Relaxed structures: CaPd2As2

In CaPd2As2, every Ca atom was replaced by Sr or La. Each began in the structure of CaPd2As2, and the atoms and the lattice relaxed within its symmetry.

CaPd2As2 (I4/mmm), relaxed in r2SCAN (VASP):
{"group": "I4/mmm", "cell": {"a": 4.302, "c": 10.251}, "sites": [["As", "4e", 0, 0, 0.3802], ["Ca", "2a", 0, 0, 0], ["Pd", "4d", 0, 0.5, 0.25]]}

LaPd2As2 (I4/mmm), relaxed in r2SCAN (VASP):
{"group": "I4/mmm", "cell": {"a": 4.333, "c": 10.437}, "sites": [["As", "4e", 0, 0, 0.3794], ["La", "2a", 0, 0, 0], ["Pd", "4d", 0, 0.5, 0.25]]}

LaPd2As2 (I4/mmm), relaxed in PBEsol (VASP):
{"group": "I4/mmm", "cell": {"a": 4.28, "c": 10.385}, "sites": [["As", "4e", 0, 0, 0.379], ["La", "2a", 0, 0, 0], ["Pd", "4d", 0, 0.5, 0.25]]}

LaPd2As2 (I4/mmm), held on the lattice of CaPd2As2, relaxed in r2SCAN (VASP):
{"group": "I4/mmm", "cell": {"a": 4.302, "c": 10.252}, "sites": [["As", "4e", 0, 0, 0.3796], ["La", "2a", 0, 0, 0], ["Pd", "4d", 0, 0.5, 0.25]]}

LaPd2As2 (I4/mmm), held on the lattice of CaPd2As2, relaxed in PBEsol (VASP):
{"group": "I4/mmm", "cell": {"a": 4.28, "c": 10.143}, "sites": [["As", "4e", 0, 0, 0.3785], ["La", "2a", 0, 0, 0], ["Pd", "4d", 0, 0.5, 0.25]]}
